Relaxed structures: Ga2AsSb

Hydrostatic pressure was applied to Ga2AsSb. The atoms and the lattice relaxed at each pressure.

Ga2AsSb (R3m), at 1.5 GPa, relaxed in PBE (GPAW):
{"group": "R3m", "cell": {"a": 4.202, "c": 20.599}, "sites": [["As", "3a", 0, 0, 0.6251], ["Ga", "3a", 0, 0, 0.5048], ["Ga", "3a", 0, 0, 0.9955], ["Sb", "3a", 0, 0, 0.1247]]}

Ga2AsSb (R3m), at 3 GPa, relaxed in PBE (GPAW):
{"group": "R3m", "cell": {"a": 4.168, "c": 20.441}, "sites": [["As", "3a", 0, 0, 0.3748], ["Ga", "3a", 0, 0, 0.0046], ["Ga", "3a", 0, 0, 0.4952], ["Sb", "3a", 0, 0, 0.8754]]}

Ga2AsSb (R3m), at 4.5 GPa, relaxed in PBE (GPAW):
{"group": "R3m", "cell": {"a": 4.138, "c": 20.3}, "sites": [["As", "3a", 0, 0, 0.3747], ["Ga", "3a", 0, 0, 0.0046], ["Ga", "3a", 0, 0, 0.4951], ["Sb", "3a", 0, 0, 0.8756]]}

Ga2AsSb (R3m), at 6 GPa, relaxed in PBE (GPAW):
{"group": "R3m", "cell": {"a": 4.11, "c": 20.172}, "sites": [["As", "3a", 0, 0, 0.6254], ["Ga", "3a", 0, 0, 0.505], ["Ga", "3a", 0, 0, 0.9953], ["Sb", "3a", 0, 0, 0.1243]]}
